Ba3Eu2Nb4O15 (P-3m1)

The starting structure is that of Ba5Nb4O15 (P-3m1), with the Ba on one of its sites replaced by Eu.

VASP relaxed the atoms and the lattice in PBE+U, with PBE PAW potentials (O, Nb_pv, Ba_sv_GW, Eu), a 520 eV cutoff, Gaussian smearing of 0.05 eV, U = 6 eV on Eu f and 5×5×2 k-points along the computed cell's own vectors. The spins are collinear and spin–orbit coupling is left out, so no moment has an orbital part. An atom's moment is the part within a sphere round it, so the atoms' moments needn't add up to the cell's. In a test, a search of spin orders like the one below ended with antiparallel spins for three in four known antiferromagnets, and with parallel ones for seven in eight ferromagnets.

Computing times, on virtual CPUs of a shared Intel Xeon server
Method | k-points | Work | Runs | Total CPU time
PBE+U (VASP) | 5×5×2 | 1 cell of 24 atoms, relaxed | 4 | 6 h
A total includes any relaxation, mostly from another method's geometry, and further runs for band edges, spin states, other properties or references, whose cells and meshes can differ.

The PBE+U formation energy is against the pure elements, each relaxed by the same method. It includes the fitted corrections of Wang et al. (2021) that the Materials Project uses: −0.687 eV for each O. In a test on known compounds, such values lay typically 0.05 eV per atom from measured enthalpies, and over 0.18 in one case of ten. It doesn't show whether the crystal is stable against other compounds.

The crystal is trigonal (P-3m1). Its 24-atom cell in POSCAR format:
Ba3Eu2Nb4O15
1.0
5.8118 0 0
-2.9059 5.0332 0
0 0 11.8941
O Nb Ba Eu
15 4 3 2
Direct
0.8327 0.1673 0.3853
0.8327 0.6654 0.3853
0.3346 0.1673 0.3853
0.6654 0.8327 0.6147
0.1673 0.3346 0.6147
0.1673 0.8327 0.6147
0.8322 0.1678 0.8074
0.8322 0.6645 0.8074
0.3355 0.1678 0.8074
0.5 0 0
0 0.5 0
0.5 0.5 0
0.1678 0.8322 0.1926
0.1678 0.3355 0.1926
0.6645 0.8322 0.1926
0.6667 0.3333 0.8962
0.3333 0.6667 0.1038
0 0 0.3142
0 0 0.6858
0.6667 0.3333 0.5713
0.3333 0.6667 0.4287
0 0 0
0.6667 0.3333 0.2201
0.3333 0.6667 0.7799

Spin moments in μB, in the same order of atoms:
PBE+U: −0.01 −0.01 −0.01 −0.01 −0.01 −0.01 −0.01 −0.01 −0.01 0.00 0.00 0.00 −0.01 −0.01 −0.01 0.01 0.01 0.01 0.01 0.00 0.00 0.00 6.72 6.72

Property | Method and value
Net spin moment of the 24-atom cell | PBE+U gives 14.00 μB
Formation energy | PBE+U gives −3.287 eV/atom
Volume | PBE+U gives 14.50 Å³ per atom

In PBE+U the state given has parallel spins, and a gap at the computed k-points. Its spins started with sizes of 0.6 μB on Nb and 7 μB on Eu. The crystal was first relaxed from a start with parallel spins, and one other pattern of signs was then tried at that geometry. The first state is the one given. The other had antiparallel spins that cancel, and lay within 1 meV per atom of Eu of it, above or below. So small a difference leaves the true order open. The relaxation kept the symmetry of the atoms and their starting spins. Any distortions of under 0.02 Å were then averaged out.